Relaxed structures: Na2TlPS4

Films of Na2TlPS4 with (100) faces were cut to different thicknesses. Each has the bulk's composition, and bare surfaces. Indices refer to the conventional cell of the ordered crystal (I-42m). The in-plane lattice was held at the bulk's, and all atoms relaxed.

Na2TlPS4 (I-42m), relaxed in HSE06 (our DFT code):
{"group": "I-42m", "cell": {"a": 7.055, "c": 8.158}, "sites": [["Na", "4d", 0, 0.5, 0.25], ["P", "2b", 0, 0, 0.5], ["S", "8i", 0.1698, 0.1698, 0.359], ["Tl", "2a", 0, 0, 0]]}

Na2TlPS4 (I-42m), relaxed in r2SCAN+rVV10 (our DFT code):
{"group": "I-42m", "cell": {"a": 7.007, "c": 7.931}, "sites": [["Na", "4d", 0, 0.5, 0.25], ["P", "2b", 0, 0, 0.5], ["S", "8i", 0.1725, 0.1725, 0.3569], ["Tl", "2a", 0, 0, 0]]}

The (100) surface of Na2TlPS4 (I-42m), 3.5 Å film, relaxed in HSE06 (our DFT code):
8
Lattice="7.0564 0 0 0 8.1516 0 0 0 15.4188" pbc="T T F"
S 4.694 1.206 6.521
S 2.362 6.946 6.521
P 3.528 0 7.709
Na 0 1.512 7.709
Tl 3.528 4.076 7.709
Na 0 6.64 7.709
S 2.362 1.206 8.898
S 4.694 6.946 8.898

The (100) surface of Na2TlPS4 (I-42m), 3.5 Å film, relaxed in PBEsol (GPAW):
8
Lattice="7.0385 0 0 0 7.8162 0 0 0 15.4188" pbc="T T F"
S 4.687 1.198 6.501
S 2.352 6.618 6.501
P 3.519 0 7.709
Na 0 1.529 7.709
Tl 3.519 3.908 7.709
Na 0 6.287 7.709
S 2.352 1.198 8.917
S 4.687 6.618 8.917

The (100) surface of Na2TlPS4 (I-42m), 3.5 Å film, relaxed in r2SCAN (our DFT code):
8
Lattice="7.0419 0 0 0 8.0539 0 0 0 15.4188" pbc="T T F"
S 4.686 1.201 6.511
S 2.356 6.853 6.511
P 3.521 0 7.709
Na 0 1.522 7.709
Tl 3.521 4.027 7.709
Na 0 6.532 7.709
S 2.356 1.201 8.908
S 4.686 6.853 8.908

The (100) surface of Na2TlPS4 (I-42m), 3.5 Å film, relaxed in r2SCAN+rVV10 (our DFT code):
8
Lattice="7.0067 0 0 0 7.9314 0 0 0 15.4188" pbc="T T F"
S 4.666 1.192 6.503
S 2.34 6.74 6.503
P 3.503 0 7.709
Na 0 1.523 7.709
Tl 3.503 3.966 7.709
Na 0 6.409 7.709
S 2.34 1.192 8.916
S 4.666 6.74 8.916

The (100) surface of Na2TlPS4 (I-42m), 7.0 Å film, relaxed in HSE06 (our DFT code):
16
Lattice="7.0564 0 0 0 8.1516 0 0 0 18.9356" pbc="T T F"
S 4.419 1.401 6.358
S 2.638 6.751 6.358
P 3.528 0 7.511
Tl 3.528 4.076 7.639
Na 6.535 1.613 8.062
Na 0.521 6.538 8.062
S 2.096 0.857 8.765
S 4.96 7.295 8.765
S 5.624 3.219 10.171
S 1.432 4.933 10.171
Na 3.007 2.462 10.874
Na 4.05 5.689 10.874
Tl 0 0 11.297
P 0 4.076 11.425
S 0.891 2.675 12.578
S 6.166 5.477 12.578

The (100) surface of Na2TlPS4 (I-42m), 7.0 Å film, relaxed in PBEsol (GPAW):
16
Lattice="7.0385 0 0 0 7.8162 0 0 0 18.9356" pbc="T T F"
S 4.39 1.422 6.301
S 2.648 6.394 6.301
P 3.519 0 7.457
Tl 3.519 3.908 7.812
Na 6.512 1.603 8.013
Na 0.527 6.213 8.013
S 2.075 0.848 8.727
S 4.964 6.968 8.727
S 5.594 3.06 10.209
S 1.445 4.756 10.209
Na 2.992 2.305 10.922
Na 4.046 5.511 10.922
Tl 0 0 11.124
P 0 3.908 11.478
S 0.871 2.486 12.635
S 6.168 5.331 12.635

The (100) surface of Na2TlPS4 (I-42m), 7.0 Å film, relaxed in r2SCAN (our DFT code):
16
Lattice="7.0419 0 0 0 8.0539 0 0 0 18.9356" pbc="T T F"
S 4.404 1.407 6.331
S 2.638 6.647 6.331
P 3.521 0 7.482
Tl 3.521 4.027 7.711
Na 6.515 1.612 8.048
Na 0.527 6.442 8.048
S 2.084 0.857 8.748
S 4.958 7.197 8.748
S 5.604 3.17 10.188
S 1.437 4.884 10.188
Na 2.994 2.415 10.888
Na 4.048 5.639 10.888
Tl 0 0 11.224
P 0 4.027 11.454
S 0.883 2.62 12.604
S 6.159 5.434 12.604

The (100) surface of Na2TlPS4 (I-42m), 7.0 Å film, relaxed in r2SCAN+rVV10 (our DFT code):
16
Lattice="7.0067 0 0 0 7.9314 0 0 0 18.9356" pbc="T T F"
S 4.396 1.399 6.311
S 2.611 6.532 6.311
P 3.503 0 7.463
Tl 3.503 3.966 7.752
Na 6.492 1.606 8.03
Na 0.515 6.326 8.03
S 2.076 0.865 8.733
S 4.931 7.066 8.733
S 5.579 3.101 10.203
S 1.427 4.831 10.203
Na 2.989 2.36 10.905
Na 4.018 5.571 10.905
Tl 0 0 11.184
P 0 3.966 11.473
S 0.892 2.567 12.624
S 6.114 5.365 12.624

The (100) surface of Na2TlPS4 (I-42m), 10.6 Å film, relaxed in HSE06 (our DFT code):
24
Lattice="7.0564 0 0 0 8.1516 0 0 0 22.4523" pbc="T T F"
S 4.463 1.369 6.462
S 2.593 6.782 6.462
P 3.528 0 7.622
Na 6.783 1.645 7.817
Na 0.273 6.506 7.817
Tl 3.528 4.076 7.936
S 2.167 0.945 8.882
S 4.89 7.207 8.882
S 5.844 2.926 10.045
S 1.213 5.225 10.045
Tl 0 0 11.226
Na 3.528 1.867 11.226
P 0 4.076 11.226
Na 3.528 6.284 11.226
S 1.213 2.926 12.408
S 5.844 5.225 12.408
S 4.89 0.945 13.571
S 2.167 7.207 13.571
Tl 3.528 4.076 14.516
Na 0.273 1.645 14.635
Na 6.783 6.506 14.635
P 3.528 0 14.83
S 2.593 1.369 15.99
S 4.463 6.782 15.99

The (100) surface of Na2TlPS4 (I-42m), 10.6 Å film, relaxed in PBEsol (GPAW):
24
Lattice="7.0385 0 0 0 7.8162 0 0 0 22.4523" pbc="T T F"
S 4.409 1.402 6.451
S 2.63 6.415 6.451
P 3.519 0 7.625
Na 6.762 1.616 7.771
Na 0.277 6.201 7.771
Tl 3.519 3.908 8.085
S 2.12 0.9 8.898
S 4.918 6.917 8.898
S 5.818 2.761 10.035
S 1.22 5.056 10.035
Tl 0 0 11.226
Na 3.519 1.768 11.226
P 0 3.908 11.226
Na 3.519 6.048 11.226
S 1.22 2.761 12.417
S 5.818 5.056 12.417
S 4.918 0.9 13.554
S 2.12 6.917 13.554
Tl 3.519 3.908 14.367
Na 0.277 1.616 14.681
Na 6.762 6.201 14.681
P 3.519 0 14.828
S 2.63 1.402 16.001
S 4.409 6.415 16.001

The (100) surface of Na2TlPS4 (I-42m), 10.6 Å film, relaxed in r2SCAN (our DFT code):
24
Lattice="7.0419 0 0 0 8.0539 0 0 0 22.4523" pbc="T T F"
S 4.437 1.381 6.454
S 2.605 6.673 6.454
P 3.521 0 7.616
Na 6.763 1.634 7.804
Na 0.279 6.42 7.804
Tl 3.521 4.027 7.998
S 2.144 0.926 8.887
S 4.898 7.128 8.887
S 5.826 2.878 10.041
S 1.216 5.176 10.041
Tl 0 0 11.226
Na 3.521 1.825 11.226
P 0 4.027 11.226
Na 3.521 6.229 11.226
S 1.216 2.878 12.411
S 5.826 5.176 12.411
S 4.898 0.926 13.565
S 2.144 7.128 13.565
Tl 3.521 4.027 14.455
Na 0.279 1.634 14.649
Na 6.763 6.42 14.649
P 3.521 0 14.836
S 2.605 1.381 15.998
S 4.437 6.673 15.998

The (100) surface of Na2TlPS4 (I-42m), 10.6 Å film, relaxed in r2SCAN+rVV10 (our DFT code):
24
Lattice="7.0067 0 0 0 7.9314 0 0 0 22.4523" pbc="T T F"
S 4.425 1.371 6.458
S 2.582 6.56 6.458
P 3.503 0 7.626
Na 6.753 1.635 7.785
Na 0.254 6.296 7.785
Tl 3.503 3.966 8.036
S 2.132 0.926 8.901
S 4.875 7.005 8.901
S 5.792 2.821 10.037
S 1.214 5.11 10.037
Tl 0 0 11.226
Na 3.503 1.792 11.226
P 0 3.966 11.226
Na 3.503 6.139 11.226
S 1.214 2.821 12.415
S 5.792 5.11 12.415
S 4.875 0.926 13.551
S 2.132 7.005 13.551
Tl 3.503 3.966 14.416
Na 0.254 1.635 14.667
Na 6.753 6.296 14.667
P 3.503 0 14.826
S 2.582 1.371 15.995
S 4.425 6.56 15.995

The (100) surface of Na2TlPS4 (I-42m), 14.1 Å film, relaxed in HSE06 (our DFT code):
32
Lattice="7.0564 0 0 0 8.1516 0 0 0 25.9691" pbc="T T F"
S 4.383 1.426 6.411
S 2.673 6.725 6.411
P 3.528 0 7.563
Na 6.623 1.579 7.938
Tl 3.528 4.076 7.87
Na 0.433 6.573 7.938
S 2.095 0.839 8.821
S 4.962 7.312 8.821
S 5.79 2.995 10.139
S 1.267 5.157 10.139
Na 3.352 1.956 11.078
Na 3.705 6.196 11.078
P 0 4.076 11.328
Tl 0 0 11.444
S 1.139 2.868 12.528
S 5.918 5.284 12.528
S 4.667 1.208 13.441
S 2.389 6.944 13.441
Tl 3.528 4.076 14.525
P 3.528 0 14.641
Na 6.88 2.12 14.892
Na 0.177 6.031 14.892
S 2.262 1.081 15.83
S 4.795 7.07 15.83
S 5.623 3.236 17.148
S 1.434 4.915 17.148
Na 3.095 2.497 18.031
Na 3.961 5.655 18.031
Tl 0 0 18.099
P 0 4.076 18.406
S 0.855 2.65 19.558
S 6.201 5.502 19.558

The (100) surface of Na2TlPS4 (I-42m), 14.1 Å film, relaxed in PBEsol (GPAW):
32
Lattice="7.0385 0 0 0 7.8162 0 0 0 25.9691" pbc="T T F"
S 4.328 1.46 6.395
S 2.711 6.356 6.395
P 3.519 0 7.556
Na 6.598 1.568 7.896
Na 0.44 6.248 7.896
Tl 3.519 3.908 8.046
S 2.053 0.802 8.821
S 4.986 7.014 8.821
S 5.778 2.816 10.178
S 1.26 5 10.178
Na 3.305 1.881 11.07
Na 3.733 5.936 11.07
Tl 0 0 11.405
P 0 3.908 11.385
S 1.163 2.719 12.596
S 5.876 5.098 12.596
S 4.682 1.19 13.373
S 2.356 6.627 13.373
P 3.519 0 14.584
Tl 3.519 3.908 14.564
Na 6.825 2.028 14.9
Na 0.214 5.789 14.9
S 2.259 1.092 15.791
S 4.78 6.724 15.791
S 5.572 3.106 17.148
S 1.466 4.71 17.148
Tl 0 0 17.923
Na 3.079 2.34 18.073
Na 3.96 5.477 18.073
P 0 3.908 18.413
S 0.809 2.448 19.574
S 6.23 5.368 19.574

The (100) surface of Na2TlPS4 (I-42m), 14.1 Å film, relaxed in r2SCAN (our DFT code):
32
Lattice="7.0419 0 0 0 8.0539 0 0 0 25.9691" pbc="T T F"
S 4.354 1.44 6.404
S 2.688 6.614 6.404
P 3.521 0 7.557
Na 6.602 1.575 7.926
Na 0.44 6.479 7.926
Tl 3.521 4.027 7.95
S 2.072 0.823 8.824
S 4.97 7.231 8.824
S 5.777 2.942 10.153
S 1.264 5.112 10.153
Na 3.332 1.928 11.075
Na 3.709 6.125 11.075
P 0 4.027 11.349
Tl 0 0 11.424
S 1.148 2.826 12.553
S 5.894 5.228 12.553
S 4.669 1.201 13.416
S 2.373 6.853 13.416
Tl 3.521 4.027 14.545
P 3.521 0 14.62
Na 6.853 2.099 14.894
Na 0.189 5.955 14.894
S 2.256 1.085 15.816
S 4.785 6.969 15.816
S 5.593 3.204 17.146
S 1.449 4.85 17.146
Tl 0 0 18.019
Na 3.081 2.452 18.043
Na 3.961 5.602 18.043
P 0 4.027 18.412
S 0.833 2.587 19.566
S 6.209 5.467 19.566

The (100) surface of Na2TlPS4 (I-42m), 14.1 Å film, relaxed in r2SCAN+rVV10 (our DFT code):
32
Lattice="7.0067 0 0 0 7.9314 0 0 0 25.9691" pbc="T T F"
S 4.334 1.437 6.409
S 2.673 6.494 6.409
P 3.503 0 7.566
Na 6.583 1.573 7.913
Na 0.424 6.358 7.913
Tl 3.503 3.966 8.012
S 2.057 0.819 8.836
S 4.95 7.113 8.836
S 5.752 2.876 10.165
S 1.254 5.055 10.165
Na 3.314 1.896 11.081
Na 3.693 6.036 11.081
Tl 0 0 11.415
P 0 3.966 11.366
S 1.159 2.78 12.572
S 5.848 5.152 12.572
S 4.662 1.186 13.397
S 2.344 6.746 13.397
P 3.503 0 14.603
Tl 3.503 3.966 14.554
Na 6.817 2.07 14.888
Na 0.189 5.862 14.888
S 2.249 1.09 15.804
S 4.758 6.842 15.804
S 5.56 3.147 17.133
S 1.447 4.785 17.133
Tl 0 0 17.957
Na 3.08 2.392 18.056
Na 3.927 5.539 18.056
P 0 3.966 18.403
S 0.83 2.529 19.56
S 6.176 5.403 19.56
